Crystal record: Sc2Zr6SO (Fm-3m)

Sc2Zr6SO was modelled from ScZr3O (Pm-3m) by replacing 50% of the O by S in an ordered pattern.

Method
Structure relaxed by r2SCAN in the program VASP. Relaxed separately: PBEsol (VASP), the machine-learned potential MACE-MPA-0 and MS-PBEl (VASP).

Computing times, on virtual CPUs of a shared Intel Xeon server
Method | k-points | One run
r2SCAN (VASP) | 7×7×7 | 5.5 min on 2 CPUs
PBEsol (VASP) | 7×7×7 | 2.7 min on 1 CPU
SCAN (VASP) | 7×7×7 | 9.9 min on 2 CPUs
MS-PBEl (VASP) | 7×7×7 | 2.7 min on 4 CPUs
HSE06 (VASP) | 6×6×6 | 22 min on 16 CPUs
MACE-MPA-0 | n/a | under 1 s on 1 CPU
One run is the wall time to compute the 10-atom cell from scratch, at fixed geometry with those k-points, plus any analysis of its bands, orbitals and charges, which differs between methods. HSE06 (VASP) takes its exact exchange from every second k-point along each axis.

The formation energy's elemental references include the S8 molecule. MS-PBEl is a meta-GGA “made simple”, meant for molecules on metals. The density of states is a broadened average over interpolated bands, and can be 20% or more from the value at the Fermi level itself.

Properties
Property | Method and value
Formation energy (eV/atom) | r2SCAN gives −0.972, PBEsol gives −0.934, MACE-MPA-0 gives −0.817, MS-PBEl gives −0.868
Volume per atom (Å³) | r2SCAN gives 21.02, PBEsol gives 20.35, MACE-MPA-0 gives 21.00, MS-PBEl gives 21.10
Bulk modulus (GPa) | r2SCAN gives 114, PBEsol gives 117, MACE-MPA-0 gives 107
Density of states within 0.4 eV of E_F (states/eV per atom) | r2SCAN gives 0.69, PBEsol gives 0.81, MS-PBEl gives 0.73
Shear modulus (GPa) | r2SCAN gives 59, PBEsol gives 57, MACE-MPA-0 gives 46
Debye temperature from elasticity (K) | r2SCAN gives 397, PBEsol gives 390, MACE-MPA-0 gives 352

It has no band gap in r2SCAN, and the states at the Fermi level are mainly Zr d and Sc d.

Stability
At 0 K, PBEsol finds no imaginary vibration at the zone centre, though MACE-MPA-0 finds it unstable, with imaginary vibration at the zone centre (down to 35i cm⁻¹). Its r2SCAN energy of mixing from ScZr3O and ScZr3S in the Pm-3m structure is −61 meV/atom.

Structure
The crystal is cubic, Fm-3m (No. 225), with a = 9.438 Å. Its sites are S 4a (0, 0, 0); O 4b (0, 0, 1/2); Sc 8c (1/4, 1/4, 1/4); Zr 24e (0, 0, 0.264).